Relaxed structures: Hg4S2TeSe

Biaxial strain was applied to Hg4S2TeSe in the (110) plane. Positive strain is tensile. Indices refer to the conventional cell of the ordered crystal (P-4m2). The atoms and the rest of the lattice relaxed, so that the only stress is the imposed one.

Hg4S2TeSe (P-4m2), +1.2% biaxial strain in the (110) plane, relaxed in PBEsol (VASP):
{"group": "C222", "cell": {"a": 6.012, "b": 6.197, "c": 24.644}, "sites": [["Hg", "4k", 0.25, 0.25, 0.0579], ["Hg", "4k", 0.25, 0.25, 0.3166], ["Hg", "4k", 0.25, 0.25, 0.5571], ["Hg", "4k", 0.25, 0.25, 0.7984], ["S", "2b", 0, 0.5, 0], ["S", "2c", 0, 0.5, 0.5], ["S", "4j", 0, 0.5, 0.2591], ["Se", "4i", 0, 0, 0.3796], ["Te", "4i", 0, 0, 0.1296]]}

Hg4S2TeSe (P-4m2), +2.4% biaxial strain in the (110) plane, relaxed in PBEsol (VASP):
{"group": "C222", "cell": {"a": 5.901, "b": 6.271, "c": 24.936}, "sites": [["Hg", "4k", 0.25, 0.25, 0.058], ["Hg", "4k", 0.25, 0.25, 0.3165], ["Hg", "4k", 0.25, 0.25, 0.5572], ["Hg", "4k", 0.25, 0.25, 0.7987], ["S", "2b", 0, 0.5, 0], ["S", "2c", 0, 0.5, 0.5], ["S", "4j", 0, 0.5, 0.2589], ["Se", "4i", 0, 0, 0.3795], ["Te", "4i", 0, 0, 0.1295]]}

Hg4S2TeSe (P-4m2), +3.6% biaxial strain in the (110) plane, relaxed in PBEsol (VASP):
{"group": "C222", "cell": {"a": 5.787, "b": 6.344, "c": 25.228}, "sites": [["Hg", "4k", 0.25, 0.25, 0.058], ["Hg", "4k", 0.25, 0.25, 0.3164], ["Hg", "4k", 0.25, 0.25, 0.5573], ["Hg", "4k", 0.25, 0.25, 0.7989], ["S", "2b", 0, 0.5, 0], ["S", "2c", 0, 0.5, 0.5], ["S", "4j", 0, 0.5, 0.2587], ["Se", "4i", 0, 0, 0.3794], ["Te", "4i", 0, 0, 0.1294]]}

Hg4S2TeSe (P-4m2), +3.6% biaxial strain in the (110) plane, other dimensions held, relaxed in PBEsol (VASP):
{"group": "C222", "cell": {"a": 6.124, "b": 6.344, "c": 25.228}, "sites": [["Hg", "4k", 0.25, 0.25, 0.0583], ["Hg", "4k", 0.25, 0.25, 0.3168], ["Hg", "4k", 0.25, 0.25, 0.5573], ["Hg", "4k", 0.25, 0.25, 0.7988], ["S", "2b", 0, 0.5, 0], ["S", "2c", 0, 0.5, 0.5], ["S", "4j", 0, 0.5, 0.259], ["Se", "4i", 0, 0, 0.3796], ["Te", "4i", 0, 0, 0.1296]]}
